Relaxed structures: InAsO4

In InAsO4, every In atom was replaced by Al, Ga or La. Each began in the structure of InAsO4, and the atoms and the lattice relaxed within its symmetry.

InAsO4 (I41/amd), relaxed in r2SCAN (our DFT code):
{"group": "I4_1/amd", "origin": 2, "cell": {"a": 6.836, "c": 6.203}, "sites": [["As", "4a", 0, 0.25, 0.875], ["In", "4b", 0, 0.25, 0.375], ["O", "16h", 0, 0.0659, 0.6934]]}

InAsO4 (I41/amd), relaxed in PBEsol (our DFT code):
{"group": "I4_1/amd", "origin": 2, "cell": {"a": 6.864, "c": 6.197}, "sites": [["As", "4a", 0, 0.25, 0.875], ["In", "4b", 0, 0.25, 0.375], ["O", "16h", 0, 0.0663, 0.6908]]}

InAsO4 (I41/amd), relaxed in MS0 (VASP):
{"group": "I4_1/amd", "origin": 2, "cell": {"a": 6.88, "c": 6.239}, "sites": [["As", "4a", 0, 0.25, 0.875], ["In", "4b", 0, 0.25, 0.375], ["O", "16h", 0, 0.066, 0.6907]]}

InAsO4 (I41/amd), relaxed in vdW-DF-cx (SIESTA):
{"group": "I4_1/amd", "origin": 2, "cell": {"a": 6.934, "c": 6.292}, "sites": [["As", "4a", 0, 0.25, 0.875], ["In", "4b", 0, 0.25, 0.375], ["O", "16h", 0, 0.0664, 0.6874]]}

AlAsO4 (I41/amd), unstable to distortion according to a learned potential, relaxed in PBEsol (our DFT code):
{"group": "I4_1/amd", "origin": 2, "cell": {"a": 6.193, "c": 6.175}, "sites": [["Al", "4b", 0, 0.25, 0.375], ["As", "4a", 0, 0.25, 0.875], ["O", "16h", 0, 0.0504, 0.6872]]}

AlAsO4 (I41/amd), unstable to distortion according to a learned potential, relaxed in MS0 (VASP):
{"group": "I4_1/amd", "origin": 2, "cell": {"a": 6.18, "c": 6.24}, "sites": [["Al", "4b", 0, 0.25, 0.375], ["As", "4a", 0, 0.25, 0.875], ["O", "16h", 0, 0.0489, 0.6883]]}

AlAsO4 (I41/amd), unstable to distortion according to a learned potential, relaxed in vdW-DF-cx (SIESTA):
{"group": "I4_1/amd", "origin": 2, "cell": {"a": 6.253, "c": 6.235}, "sites": [["Al", "4b", 0, 0.25, 0.375], ["As", "4a", 0, 0.25, 0.875], ["O", "16h", 0, 0.0523, 0.681]]}

GaAsO4 (I41/amd), relaxed in PBEsol (our DFT code):
{"group": "I4_1/amd", "origin": 2, "cell": {"a": 6.351, "c": 6.212}, "sites": [["As", "4a", 0, 0.25, 0.875], ["Ga", "4b", 0, 0.25, 0.375], ["O", "16h", 0, 0.0551, 0.6873]]}

GaAsO4 (I41/amd), relaxed in MS0 (VASP):
{"group": "I4_1/amd", "origin": 2, "cell": {"a": 6.349, "c": 6.279}, "sites": [["As", "4a", 0, 0.25, 0.875], ["Ga", "4b", 0, 0.25, 0.375], ["O", "16h", 0, 0.0539, 0.6882]]}

GaAsO4 (I41/amd), relaxed in vdW-DF-cx (SIESTA):
{"group": "I4_1/amd", "origin": 2, "cell": {"a": 6.433, "c": 6.288}, "sites": [["As", "4a", 0, 0.25, 0.875], ["Ga", "4b", 0, 0.25, 0.375], ["O", "16h", 0, 0.0568, 0.6821]]}

LaAsO4 (I41/amd), relaxed in MS0 (VASP):
{"group": "I4_1/amd", "origin": 2, "cell": {"a": 7.413, "c": 6.593}, "sites": [["As", "4a", 0, 0.25, 0.875], ["La", "4b", 0, 0.25, 0.375], ["O", "16h", 0, 0.0723, 0.7092]]}

LaAsO4 (I41/amd), relaxed in vdW-DF-cx (SIESTA):
{"group": "I4_1/amd", "origin": 2, "cell": {"a": 7.427, "c": 6.608}, "sites": [["As", "4a", 0, 0.25, 0.875], ["La", "4b", 0, 0.25, 0.375], ["O", "16h", 0, 0.0712, 0.7057]]}

LaAsO4 (I41/amd), held on the lattice of InAsO4, relaxed in r2SCAN (our DFT code):
{"group": "I4_1/amd", "origin": 2, "cell": {"a": 6.836, "c": 6.203}, "sites": [["As", "4a", 0, 0.25, 0.875], ["La", "4b", 0, 0.25, 0.375], ["O", "16h", 0, 0.0631, 0.7122]]}

LaAsO4 (I41/amd), held on the lattice of InAsO4, relaxed in PBEsol (our DFT code):
{"group": "I4_1/amd", "origin": 2, "cell": {"a": 6.864, "c": 6.198}, "sites": [["As", "4a", 0, 0.25, 0.875], ["La", "4b", 0, 0.25, 0.375], ["O", "16h", 0, 0.0627, 0.7101]]}

LaAsO4 (I41/amd), held on the lattice of InAsO4, relaxed in MS0 (VASP):
{"group": "I4_1/amd", "origin": 2, "cell": {"a": 6.88, "c": 6.238}, "sites": [["As", "4a", 0, 0.25, 0.875], ["La", "4b", 0, 0.25, 0.375], ["O", "16h", 0, 0.0623, 0.7101]]}

LaAsO4 (I41/amd), held on the lattice of InAsO4, relaxed in vdW-DF-cx (SIESTA):
{"group": "I4_1/amd", "origin": 2, "cell": {"a": 6.934, "c": 6.292}, "sites": [["As", "4a", 0, 0.25, 0.875], ["La", "4b", 0, 0.25, 0.375], ["O", "16h", 0, 0.0629, 0.7074]]}
